Relaxed structures: TlAlMo2O8

In TlAlMo2O8, every Tl atom was replaced by Rb or In. Each began in the structure of TlAlMo2O8, and the atoms and the lattice relaxed within its symmetry.

TlAlMo2O8 (P-3m1), relaxed in vdW-DF2 (SIESTA):
{"group": "P-3m1", "cell": {"a": 5.687, "c": 7.507}, "sites": [["Al", "1b", 0, 0, 0.5], ["Mo", "2d", "1/3", "2/3", 0.2718], ["O", "2d", "1/3", "2/3", 0.0356], ["O", "6i", 0.1582, 0.3165, 0.348], ["Tl", "1a", 0, 0, 0]]}

RbAlMo2O8 (P-3m1), relaxed in r2SCAN (our DFT code):
{"group": "P-3m1", "cell": {"a": 5.566, "c": 7.467}, "sites": [["Al", "1b", 0, 0, 0.5], ["Mo", "2d", "1/3", "2/3", 0.2775], ["O", "2d", "1/3", "2/3", 0.0468], ["O", "6i", 0.1581, 0.3163, 0.3511], ["Rb", "1a", 0, 0, 0]]}

RbAlMo2O8 (P-3m1), relaxed in PBEsol (our DFT code):
{"group": "P-3m1", "cell": {"a": 5.569, "c": 7.484}, "sites": [["Al", "1b", 0, 0, 0.5], ["Mo", "2d", "1/3", "2/3", 0.278], ["O", "2d", "1/3", "2/3", 0.0476], ["O", "6i", 0.158, 0.3161, 0.351], ["Rb", "1a", 0, 0, 0]]}

InAlMo2O8 (P-3m1), relaxed in PBEsol (our DFT code):
{"group": "P-3m1", "cell": {"a": 5.573, "c": 7.159}, "sites": [["Al", "1b", 0, 0, 0.5], ["In", "1a", 0, 0, 0], ["Mo", "2d", "1/3", "2/3", 0.2678], ["O", "2d", "1/3", "2/3", 0.0269], ["O", "6i", 0.1579, 0.3158, 0.3441]]}

InAlMo2O8 (P-3m1), relaxed in vdW-DF2 (SIESTA):
{"group": "P-3m1", "cell": {"a": 5.697, "c": 7.4}, "sites": [["Al", "1b", 0, 0, 0.5], ["In", "1a", 0, 0, 0], ["Mo", "2d", "1/3", "2/3", 0.2696], ["O", "2d", "1/3", "2/3", 0.0302], ["O", "6i", 0.158, 0.3161, 0.3456]]}
